Computed properties of ZrIr2Sn (Cmcm)

ZrIr2Sn was built from ZrIr2Si (Cmcm) by replacing Si by Sn.

We optimised the atoms and lattice with plane-wave r2SCAN in VASP, keeping the symmetry. For comparison we relaxed it with PBEsol (VASP) and the machine-learned potential PET-OMAD-S.

Computing times, on virtual CPUs of a shared Intel Xeon server
Method | k-points | One run
r2SCAN (VASP) | 11×11×6 | 4.4 min on 16 CPUs
PBEsol (VASP) | 11×11×6 | 3.1 min on 8 CPUs
MGGAC (VASP) | 11×11×6 | 9.3 min on 8 CPUs
PET-OMAD-S | n/a | under 1 s on 1 CPU
One run is the wall time to compute the 8-atom cell from scratch, at fixed geometry with those k-points, plus any analysis of its bands, orbitals and charges, which differs between methods.

The cell's proportions changed by 53% as it relaxed. The density of states is a broadened average over interpolated bands, and can be 20% or more from the value at the Fermi level itself.

The crystal is orthorhombic (Cmcm). Its primitive cell in extended XYZ format, in Å:
8
Lattice="0 1.5934 -6.2559 0 1.5934 6.2559 7.2402 0 0" pbc="T T T"
Sn 1.81 1.593 3.118
Sn 5.43 1.593 -3.118
Zr 1.81 1.593 -0.315
Zr 5.43 1.593 0.315
Ir 0.339 1.593 -4.832
Ir 6.901 1.593 4.832
Ir 3.959 1.593 4.832
Ir 3.281 1.593 -4.832

At 0 K, PET-OMAD-S finds it unstable, with imaginary vibration in a supercell of 64 atoms (down to 52i cm⁻¹).

Formation energy (eV/atom): r2SCAN gives −0.638, PBEsol gives −0.575, PET-OMAD-S gives −0.568
Volume per atom (Å³): r2SCAN gives 18.04, PBEsol gives 17.68, PET-OMAD-S gives 17.59
Bulk modulus (GPa): PET-OMAD-S gives 175
Density of states within 0.4 eV of E_F (states/eV per atom): r2SCAN gives 0.40, PBEsol gives 0.45

It has no band gap in r2SCAN, and the states at the Fermi level are mainly Ir d.